Computed properties of Mg2Cd4ZnSe7 (R3m)

The starting structure is that of CdSe (F-43m), with 1/7 of the Cd replaced by Zn and 2/7 of the Cd replaced by Mg in one ordered arrangement.

PBEsol: plane-wave DFT (VASP), gave the structure
PET-OMAD-S: machine-learned potential, relaxed for itself

Computing times, on virtual CPUs of a shared server
Method | k-points | One run
PBEsol (VASP) | 7×7×7 | 3.9 min on 4 CPUs
PET-OMAD-S | n/a | under 1 s on 1 CPU
One run is the wall time to compute the 14-atom cell from scratch, at fixed geometry with those k-points, plus any analysis of its bands, orbitals and charges, which differs between methods.

The crystal is trigonal (R3m). Its primitive cell in fractional coordinates:
a, b, c = 4.228, 4.228, 24.326 Å; α, β, γ = 90°, 94.99°, 120°
Mg 0.9992 0.9996 0.9988
Mg 0.1407 0.5704 0.7111
Zn 0.2861 0.143 0.4291
Se 0.6436 0.3218 0.9654
Se 0.2115 0.6057 0.8172
Se 0.7851 0.8926 0.6777
Se 0.3533 0.1767 0.53
Se 0.934 0.467 0.401
Se 0.5018 0.7509 0.2528
Se 0.0699 0.035 0.1049
Cd 0.5712 0.2856 0.8568
Cd 0.7126 0.8563 0.5689
Cd 0.8613 0.4307 0.292
Cd 0.4295 0.7147 0.1442

Mg has 4 Se at 2.57 Å; Zn has 4 Se at 2.44 to 2.53 Å; Cd has 4 Se at 2.62 to 2.64 Å.

Property | Method and value
Band gap (eV) | PBEsol gives 0.85
Formation energy (eV/atom) | PBEsol gives −0.750, PET-OMAD-S gives −0.755
Volume per atom (Å³) | PBEsol gives 26.77, PET-OMAD-S gives 26.73
Bulk modulus (GPa) | PET-OMAD-S gives 51
Harmonic-mean electron mass (m_e) | PBEsol gives 0.095
Harmonic-mean hole mass (m_e) | PBEsol gives 0.30

In PBEsol the gap is direct; the valence edge is mainly Se p; the conduction edge is mainly Se s and Cd s. Local-orbital PBE in the program SIESTA disagrees on the band gap, giving 1.13 eV.

At 0 K, PET-OMAD-S finds no imaginary vibration in a supercell of 56 atoms.